Crystal record: BaPt4Si4 (I4/m)

The starting structure is a calculated one, made by putting other elements into a structure from the Materials Project or the Crystallography Open Database and relaxing it with the learned potential PET-OMat.

Method
We optimised the atoms and lattice with plane-wave r2SCAN in our DFT code, keeping the symmetry. We then ran the hybrid HSE06 (our DFT code) on the result. For comparison we relaxed it with PBEsol (our DFT code) and the machine-learned potential MACE-MPA-0.

Computing times, on virtual CPUs of a shared AMD EPYC server
Method | k-points | One run
r2SCAN (our DFT code) | 7×7×7 | 72 s on 1 CPU
r2SCAN (VASP) | 7×7×7 | not given
PBEsol (our DFT code) | 7×7×7 | 38 s on 1 CPU
MS0 (VASP) | 7×7×7 | not given
r2SCAN+SOC (our DFT code) | 7×7×7 | 2.3 min on 2 CPUs
HSE06 (our DFT code) | 7×7×7 | 2 min on 8 CPUs
MACE-MPA-0 | n/a | under 1 s on 1 CPU
One run is the wall time to compute the 9-atom cell from scratch, at fixed geometry with those k-points, plus any analysis of its bands, orbitals and charges, which differs between methods.

HSE06 tends to make a metal's bands too wide and its moments too large, so a GGA is often nearer to measurement. The density of states is a broadened average over interpolated bands, and can be 20% or more from the value at the Fermi level itself.

Properties
Property | r2SCAN | HSE06 | PBEsol | MACE-MPA-0
Formation energy (eV/atom) | −0.877 | n/a | −0.871 | −0.853
Volume per atom (Å³) | 18.49 | n/a | 18.21 | 18.94
Bulk modulus (GPa) | n/a | n/a | 137 | 137
Density of states at E_F (states/eV per atom) | 0.24 | 0.15 | 0.29 | n/a
Shear modulus (GPa) | n/a | n/a | 51 | 58
Debye temperature from elasticity (K) | n/a | n/a | 280 | 301
Highest phonon at Γ (cm⁻¹) | n/a | n/a | 425 | 370

It has no band gap in r2SCAN. It has none in HSE06 either.

Stability
At 0 K, PBEsol finds no imaginary vibration at the zone centre.

Structure
The crystal is tetragonal (I4/m). Its primitive cell in POSCAR format:
BaPt4Si4
1.0
-4.2516 4.2516 2.302
4.2516 -4.2516 2.302
4.2516 4.2516 -2.302
Si Ba Pt
4 1 4
Direct
0.5149 0.0238 0.7317
0.7832 0.5149 0.4911
0.292 0.7832 0.2683
0.0238 0.292 0.5089
0.9035 0.9035 0
0.566 0.7163 0.4754
0.0906 0.566 0.8497
0.241 0.0906 0.5246
0.7163 0.241 0.1503